Relaxed structures: MoRu2Si

One point defect at a time was put into MoRu2Si: Mo-on-Si antisite; Mo vacancy. The perfect cell has 32 atoms. Its lattice was held, and the atoms relaxed.

MoRu2Si (P4/mmm), relaxed in PBEsol:
{"group": "P4/mmm", "cell": {"a": 2.849, "c": 6.543}, "sites": [["Mo", "1c", 0.5, 0.5, 0], ["Ru", "2g", 0, 0, 0.2807], ["Si", "1d", 0.5, 0.5, 0.5]]}

MoRu2Si (P4/mmm), relaxed in r2SCAN+SOC:
{"group": "P4/mmm", "cell": {"a": 2.859, "c": 6.567}, "sites": [["Mo", "1c", 0.5, 0.5, 0], ["Ru", "2g", 0, 0, 0.2818], ["Si", "1d", 0.5, 0.5, 0.5]]}

A neutral Mo-on-Si antisite in MoRu2Si (P4/mmm), 32-atom cell, relaxed in r2SCAN:
{"group": "I4/mmm", "cell": {"a": 8.087, "c": 13.13}, "sites": [["Mo", "2a", 0, 0, 0], ["Mo", "4d", 0, 0.5, 0.25], ["Mo", "4e", 0, 0, 0.2502], ["Mo", "8f", 0.25, 0.25, 0.25], ["Ru", "16n", 0, 0.2497, 0.3905], ["Ru", "16n", 0, 0.2568, 0.1103], ["Si", "2b", 0, 0, 0.5], ["Si", "4c", 0, 0.5, 0], ["Si", "8h", 0.2489, 0.2489, 0.5]]}

A neutral Mo-on-Si antisite in MoRu2Si (P4/mmm), 32-atom cell, relaxed in PBEsol:
{"group": "I4/mmm", "cell": {"a": 8.058, "c": 13.085}, "sites": [["Mo", "2a", 0, 0, 0], ["Mo", "4d", 0, 0.5, 0.25], ["Mo", "4e", 0, 0, 0.2497], ["Mo", "8f", 0.25, 0.25, 0.25], ["Ru", "16n", 0, 0.2496, 0.39], ["Ru", "16n", 0, 0.2568, 0.1109], ["Si", "2b", 0, 0, 0.5], ["Si", "4c", 0, 0.5, 0], ["Si", "8h", 0.2492, 0.2492, 0.5]]}

A neutral Mo-on-Si antisite in MoRu2Si (P4/mmm), 32-atom cell, relaxed in r2SCAN+SOC:
{"group": "I4/mmm", "cell": {"a": 8.087, "c": 13.133}, "sites": [["Mo", "2a", 0, 0, 0], ["Mo", "4d", 0, 0.5, 0.25], ["Mo", "4e", 0, 0, 0.2502], ["Mo", "8f", 0.25, 0.25, 0.25], ["Ru", "16n", 0, 0.2497, 0.3905], ["Ru", "16n", 0, 0.2568, 0.1103], ["Si", "2b", 0, 0, 0.5], ["Si", "4c", 0, 0.5, 0], ["Si", "8h", 0.2489, 0.2489, 0.5]]}

A neutral Mo vacancy in MoRu2Si (P4/mmm), 32-atom cell, relaxed in r2SCAN:
{"group": "I4/mmm", "cell": {"a": 8.087, "c": 13.13}, "sites": [["Mo", "2b", 0, 0, 0.5], ["Mo", "4c", 0, 0.5, 0], ["Mo", "8h", 0.244, 0.244, 0.5], ["Ru", "16n", 0, 0.2475, 0.3571], ["Ru", "16n", 0, 0.2505, 0.1358], ["Si", "4d", 0, 0.5, 0.25], ["Si", "4e", 0, 0, 0.2438], ["Si", "8f", 0.25, 0.25, 0.25]]}

A neutral Mo vacancy in MoRu2Si (P4/mmm), 32-atom cell, relaxed in PBEsol:
{"group": "I4/mmm", "cell": {"a": 8.058, "c": 13.085}, "sites": [["Mo", "2b", 0, 0, 0.5], ["Mo", "4c", 0, 0.5, 0], ["Mo", "8h", 0.2442, 0.2442, 0.5], ["Ru", "16n", 0, 0.2476, 0.3579], ["Ru", "16n", 0, 0.2504, 0.1355], ["Si", "4d", 0, 0.5, 0.25], ["Si", "4e", 0, 0, 0.244], ["Si", "8f", 0.25, 0.25, 0.25]]}

A neutral Mo vacancy in MoRu2Si (P4/mmm), 32-atom cell, relaxed in r2SCAN+SOC:
{"group": "I4/mmm", "cell": {"a": 8.087, "c": 13.133}, "sites": [["Mo", "2b", 0, 0, 0.5], ["Mo", "4c", 0, 0.5, 0], ["Mo", "8h", 0.2439, 0.2439, 0.5], ["Ru", "16n", 0, 0.2475, 0.3571], ["Ru", "16n", 0, 0.2505, 0.1358], ["Si", "4d", 0, 0.5, 0.25], ["Si", "4e", 0, 0, 0.2438], ["Si", "8f", 0.25, 0.25, 0.25]]}
